Orthorhombic Sr2SmCrTe5 from first principles

The starting structure is that of Ba2GdInTe5 (Cmc21), with Gd replaced by Sm, In replaced by Cr, and Ba replaced by Sr.

Method
VASP relaxed the atoms and the lattice in PBE, with PBE PAW potentials (Cr_pv, Sr_sv, Te, Sm_3), a 520 eV cutoff, Gaussian smearing of 0.05 eV and 5×5×2 k-points along the computed cell's own vectors. The spins are collinear and spin–orbit coupling is left out, so no moment has an orbital part. An atom's moment is the part within a sphere round it, so the atoms' moments needn't add up to the cell's. In a test, such moments on V to Ni lay typically 0.2 to 0.4 μB from measured ordered moments. In a test, a search of spin orders like the one below ended with antiparallel spins for three in four known antiferromagnets, and with parallel ones for seven in eight ferromagnets.

Computing times, on virtual CPUs of a shared Intel Xeon server
Method | k-points | Work | Runs | Total CPU time
PBE (VASP) | 5×5×2 | 1 cell of 18 atoms, relaxed | 5 | 5.3 h
A total includes any relaxation, mostly from another method's geometry, and further runs for band edges, spin states, other properties or references, whose cells and meshes can differ.

The 4f electrons of Sm are frozen in the core, as in Sm³⁺, so no computed moment includes theirs. By Hund's rules the free ion has 0.71 μB, from spin and orbit together, and a crystal's field can lower that. The PBE formation energy is against the pure elements, each relaxed by the same method. It includes the fitted corrections of Wang et al. (2021) that the Materials Project uses: −0.422 eV for each Te. In a test on known compounds, such values lay typically 0.05 eV per atom from measured enthalpies, and over 0.18 in one case of ten. It doesn't show whether the crystal is stable against other compounds.

Results
Net spin moment of the 18-atom cell, without the 4f electrons of Sm: PBE gives 6.00 μB
Formation energy: PBE gives −1.361 eV/atom
Volume: PBE gives 34.07 Å³ per atom

In PBE the state given has parallel spins, and no gap or one of under 0.1 eV. Its spins started with sizes of 4 μB on Cr. The crystal was first relaxed from a start with parallel spins, and one other pattern of signs was then tried at that geometry. The first state is the one given. The other had antiparallel spins that cancel, and lay 25 meV per atom of Cr above it. An order that wasn't tried may lie lower. The relaxation kept the symmetry of the atoms and their starting spins. Any distortions of under 0.02 Å were then averaged out.

Structure
The crystal is orthorhombic, Cmc21 (No. 36), with a = 4.514 Å, b = 19.880 Å, c = 13.667 Å. These and the sites are of the conventional cell, and the computed one has 18 atoms.

Element | Site | Position | Spin moment in PBE, without the 4f electrons of Sm (μB)
Cr | 4a | 0, 0.5628, 0.4208 | 3.06
Sr | 4a | 0, 0.1103, 0.8367 | 0.00
Sr | 4a | 0, 0.1274, 0.1881 | 0.01
Te | 4a | 0, 0.6496, 0.0092 | −0.01
Te | 4a | 0, 0.3070, 0.1838 | −0.01
Te | 4a | 0, 0.6893, 0.3625 | −0.06
Te | 4a | 0, 0.5042, 0.2521 | −0.10
Te | 4a | 0, 0.0343, 0.5098 | −0.13
Sm | 4a | 0, 0.1973, 0.5287 | 0.02